Computed properties of BaTiAsPO8 (P3)

BaTiAsPO8 was built from BaTiAs2O8 (P-3) by replacing 50% of the As by P in an ordered pattern.

VASP relaxed the cell in r2SCAN, with PBE PAW potentials (O, P, Ti_sv, As, Ba_sv_GW), a 520 eV cutoff, Gaussian smearing of 0.02 eV. That geometry also served for the hybrid HSE06 (VASP). A copy was also relaxed with PBEsol (VASP).

Computing times, on virtual CPUs of a shared Intel Xeon server
Method | k-points | One run
r2SCAN (VASP) | 6×6×4 | 5 min on 2 CPUs
PBEsol (VASP) | 6×6×4 | 3 min on 1 CPU
mBJ (VASP) | 6×6×4 | 38 min on 1 CPU
HSE06 (VASP) | 3×3×2 | 2.7 min on 8 CPUs
HSE12s (VASP) | 3×3×2 | 3.1 min on 8 CPUs
HSE06+BSE (VASP) | 5×5×3 | 12 min on 16 CPUs
One run is the wall time to compute the 12-atom cell from scratch, at fixed geometry with those k-points, plus any analysis of its bands, orbitals and charges, which differs between methods. The time of a method with +BSE in its name includes its semilocal bands and screening, but not the run whose gap it borrows.

The formation energy's elemental references include orthorhombic P. Optical values are for the mean permittivity over polarisations, from direct transitions, broadened by 0.1 eV or more, and lack excitons, local fields and phonons. They have a k-mesh of their own (8×8×6), which can leave them a few per cent off. For HSE06 they come from the transitions of r2SCAN, all moved by the difference between the direct gaps, which can jump by a few tenths of an eV where that gap changes its k-point or its bands. The onset of absorption is not the band gap. In tests on known crystals, it was typically 23% too low in PBEsol and 8% too low in r2SCAN, but 9% too high with the hybrid HSE06. In tests on transparent crystals, the index at 589 nm was typically 11% too high in PBEsol and 6% too high in r2SCAN, and 3 or 4% off with the hybrid HSE06.

The crystal is trigonal (P3). Its primitive cell in fractional coordinates:
a, b, c = 5.023, 5.023, 7.64 Å; α, β, γ = 90°, 90°, 120°
O 0.3333 0.6667 0.0785
O 0.6667 0.3333 0.9402
O 0.0883 0.3461 0.3427
O 0.9572 0.6765 0.651
O 0.6539 0.7422 0.3427
O 0.3235 0.2807 0.651
O 0.2578 0.9117 0.3427
O 0.7193 0.0428 0.651
Ti 0 0 0.4955
P 0.3333 0.6667 0.276
As 0.6667 0.3333 0.7216
Ba 0 0 0.0071

Property | r2SCAN | HSE06 | PBEsol
Band gap (eV) | 3.29 | 4.55 | 2.85
Formation energy (eV/atom) | −2.658 | n/a | −2.485
Volume per atom (Å³) | 13.91 | n/a | 13.82
Onset of strong absorption (10 per μm), in eV | 3.63 | 4.79 | 3.25
Reflectance at 589 nm (%) | 11.1 | 9.0 | 13.7

In r2SCAN the gap is indirect; the valence edge is mainly O p; the conduction edge is mainly Ti d. Excitons were added by the Bethe-Salpeter equation (HSE06+BSE, in VASP), on PBEsol bands moved rigidly to the gap of HSE06. In tests, such excitons' binding energies lay up to 35% above those of published calculations. The ions are held still. In a polar crystal their screening weakens the real binding, at times severalfold if it is well under 1 eV. The equation's k-mesh and limited bands can put its refractive index 5% off, or 10% near the absorption edge. HSE06's gap is often 1 to 3 eV too narrow in a wide-gap crystal, and about 1 eV in a thin film, which puts the excitons too low by as much, and an index up to 15% too high. In HSE06+BSE, the lowest direct exciton's binding energy is 1.19 eV, the lowest bright exciton's energy is 3.88 eV, the onset of strong absorption is 3.81 eV and the mean refractive index at 589 nm is 2.04. The binding energy counts from the smallest direct gap, and that exciton is dark or weak.

At 0 K, the machine-learned potential SevenNet-l3i5 finds no imaginary vibration in a supercell of 48 atoms. Its r2SCAN energy of mixing from BaTiAs2O8 and BaTiP2O8 in the P-3 structure is +4 meV/atom.